Magnetic moments of LaCoGa4 (Pmma)

The starting structure is that of LaCoAl4 (Pmma), with Al replaced by Ga.

Method
VASP relaxed the atoms and the lattice in PBE, with PBE PAW potentials (Co, Ga_d, La), a 520 eV cutoff, Gaussian smearing of 0.1 eV and 4×7×4 k-points along the computed cell's own vectors. The spins are collinear and spin–orbit coupling is left out, so no moment has an orbital part. An atom's moment is the part within a sphere round it, so the atoms' moments needn't add up to the cell's.

Computing times, on virtual CPUs of a shared Intel Xeon server
Method | k-points | Work | Runs | Total CPU time
PBE (VASP) | 4×7×4 | 1 cell of 12 atoms, relaxed | 7 | 13 h
A total includes any relaxation, mostly from another method's geometry, and further runs for band edges, spin states, other properties or references, whose cells and meshes can differ.

The PBE formation energy is against the pure elements, each relaxed by the same method, and has no fitted corrections. In a test on known compounds, such values lay typically 0.05 eV per atom from measured enthalpies, and over 0.18 in one case of ten. It doesn't show whether the crystal is stable against other compounds.

Results
Net spin moment of the 12-atom cell: PBE gives 0.00 μB
Formation energy: PBE gives −0.492 eV/atom
Volume: PBE gives 18.31 Å³ per atom

In PBE the state given has no atom with a moment of 0.1 μB or more, and no gap or one of under 0.1 eV. Its spins started with sizes of 2.5 μB on Co. The crystal was first relaxed from a start with parallel spins, and two other patterns of signs were then tried at that geometry. Both ended with much the same moments as the first. An order that wasn't tried may lie lower. The relaxation kept the symmetry of the atoms and their starting spins. Any distortions of under 0.02 Å were then averaged out.

Structure
The crystal is orthorhombic, Pmma (No. 51), with a = 7.622 Å, b = 4.095 Å, c = 7.038 Å. These and the sites are of the conventional cell, and the computed one has 12 atoms.

Element | Site | Position | Spin moment in PBE (μB)
Co | 2e | 3/4, 0, 0.1869 | 0.00
Ga | 2a | 0, 0, 0 | 0.00
Ga | 2f | 1/4, 1/2, 0.0474 | 0.00
Ga | 4j | 0.0693, 1/2, 0.7005 | 0.00
La | 2e | 1/4, 0, 0.3829 | 0.00